FeAlBO4 (Pnma)

The starting structure is that of MgAlBO4 (Pnma), with Mg replaced by Fe.

VASP relaxed the atoms and the lattice in PBE+U, with PBE PAW potentials (B, O, Al, Fe_pv), a 520 eV cutoff, Gaussian smearing of 0.05 eV, U = 5.3 eV on Fe d and 2×4×5 k-points along the computed cell's own vectors. r2SCAN was run once at that geometry, with no U, from the same starting spins. The spins are collinear and spin–orbit coupling is left out, so no moment has an orbital part. An atom's moment is the part within a sphere round it, so the atoms' moments needn't add up to the cell's. In a test, such moments on V to Ni lay typically 0.2 to 0.4 μB from measured ordered moments. In a test, a search of spin orders like the one below ended with antiparallel spins for three in four known antiferromagnets, and with parallel ones for seven in eight ferromagnets.

Computing times, on virtual CPUs of a shared server
Method | k-points | Work | Runs | Total CPU time
PBE+U (VASP) | 2×4×5 | 1 cell of 28 atoms, relaxed | 6 | 3 h
r2SCAN (VASP) | 2×4×5 | 1 cell of 28 atoms, fixed geometry | 1 | 52 min
A total includes any relaxation, mostly from another method's geometry, and further runs for band edges, spin states, other properties or references, whose cells and meshes can differ.

The PBE+U formation energy is against the pure elements, each relaxed by the same method but with no U on Fe. It includes the fitted corrections of Wang et al. (2021) that the Materials Project uses: −0.687 eV for each O and −2.256 eV for each Fe. In a test on known compounds, such values lay typically 0.05 eV per atom from measured enthalpies, and over 0.18 in one case of ten. It doesn't show whether the crystal is stable against other compounds.

The crystal is orthorhombic (Pnma). Its 28-atom cell in extended XYZ format, in Å:
28
Lattice="10.2774 0 0 0 5.7954 0 0 0 4.3689" pbc="T T T"
B 6.008 1.449 0.4
B 4.269 4.347 3.969
B 0.869 1.449 1.784
B 9.408 4.347 2.584
O 3.648 3.135 3.342
O 1.491 2.66 1.157
O 6.629 0.237 1.027
O 8.787 5.558 3.211
O 1.491 0.237 1.157
O 6.629 2.66 1.027
O 3.648 5.558 3.342
O 8.787 3.135 3.211
O 9.492 4.347 1.144
O 5.924 1.449 3.329
O 0.785 1.449 3.225
O 4.353 4.347 1.04
O 5.676 4.347 3.243
O 9.74 1.449 1.059
O 4.602 1.449 1.126
O 0.537 4.347 3.31
Al 5.139 2.898 2.184
Al 0 2.898 0
Al 5.139 0 2.184
Al 0 0 0
Fe 2.294 4.347 2.103
Fe 2.845 1.449 4.287
Fe 7.984 1.449 2.266
Fe 7.432 4.347 0.082

Spin moments in μB, in the same order of atoms:
PBE+U: 0.00 0.00 0.00 0.00 0.00 0.00 0.00 0.00 0.00 0.00 0.00 0.00 −0.02 0.02 −0.02 0.02 −0.02 0.02 −0.02 0.02 0.00 0.00 0.00 0.00 3.75 −3.75 3.75 −3.75
r2SCAN: 0.00 0.00 0.00 0.00 −0.01 0.01 −0.01 0.01 0.01 −0.01 −0.01 0.01 −0.03 0.03 −0.03 0.03 −0.03 0.03 −0.03 0.03 0.00 0.00 0.00 0.00 3.65 −3.65 3.65 −3.65

Net spin moment of the 28-atom cell: PBE+U gives 0.00 μB, r2SCAN gives 0.00 μB
Formation energy: PBE+U gives −2.714 eV/atom
Volume: PBE+U gives 9.29 Å³ per atom

In PBE+U the state given has antiparallel spins that cancel, and a gap at the computed k-points. Its spins started with sizes of 5 μB on Fe. The crystal was first relaxed from a start with parallel spins, and two other patterns of signs were then tried at that geometry. The lower lay 8 meV per atom of Fe below the first state, so it was relaxed in its turn and is the one given. The first had parallel spins, with a net moment of 16.00 μB for this cell. So small a difference leaves the true order open. The relaxation kept the symmetry of the atoms and their starting spins. Any distortions of under 0.02 Å were then averaged out.